Monoclinic BaBiF6 from first principles

This crystal was modelled from CaBiF6 (C2/m) by replacing Ca by Ba.

How was it computed?
We optimised the atoms and lattice with plane-wave r2SCAN+D3(BJ) in VASP, keeping the symmetry. For comparison we relaxed it with rev-vdW-DF2 (VASP).

Computing times, on virtual CPUs of a shared Intel Xeon server
Method | k-points | One run
r2SCAN+D3(BJ) (VASP) | 8×8×6 | not given
r2SCAN+D3(BJ) (GPAW) | 8×8×6 | 6 min on 8 CPUs
rev-vdW-DF2 (VASP) | 8×8×6 | not given
MS-PBEl (VASP) | 8×8×6 | not given
r2SCAN+D4 (VASP) | 8×8×6 | not given
One run is the wall time to compute the 8-atom cell from scratch, at fixed geometry with those k-points, plus any analysis of its bands, orbitals and charges, which differs between methods.

An atom moved by 0.8 Å as the cell relaxed, so its bonds may not be those that it was built with. The cell's proportions changed by 33% as it relaxed. To within 0.02 Å, the relaxed crystal has the higher symmetry R-3m. A machine-learned potential finds that this structure, once disturbed, distorts and gains at least 9 meV per atom. In a test of crystals so near a higher symmetry, about one in twenty had stopped over 1 meV per atom short of its minimum. The density of states is a broadened average over interpolated bands, and can be 20% or more from the value at the Fermi level itself.

Where are the atoms?
The crystal is monoclinic (C2/m). Its primitive cell in POSCAR format:
BaBiF6
1.0
3.3693 -3.8091 0.1148
3.3693 3.8091 0.1148
-1.0989 0 4.9672
F Ba Bi
6 1 1
Direct
0.1949 0.1949 0.5635
0.8051 0.8051 0.4365
0.805 0.4368 0.805
0.195 0.5632 0.195
0.5632 0.195 0.195
0.4368 0.805 0.805
0 0 0
0.5 0.5 0.5

What does the calculation predict?
Property | Method and value
Formation energy (eV/atom) | r2SCAN+D3(BJ) gives −2.975, rev-vdW-DF2 gives −2.852
Volume per atom (Å³) | r2SCAN+D3(BJ) gives 16.06, rev-vdW-DF2 gives 16.39
Density of states at E_F (states/eV per atom) | r2SCAN+D3(BJ) gives 0.45, rev-vdW-DF2 gives 0.45

It has no band gap in r2SCAN+D3(BJ), and the states at the Fermi level are mainly F p and Bi s. Local-orbital LDA in the program SIESTA disagrees on the volume per atom, giving 14.91 Å³. The hybrid HSE06+D3(BJ) in the program VASP has no result, as it failed a test of convergence. The hybrid MN12-SX in the program VASP has no result, as it failed a test of convergence.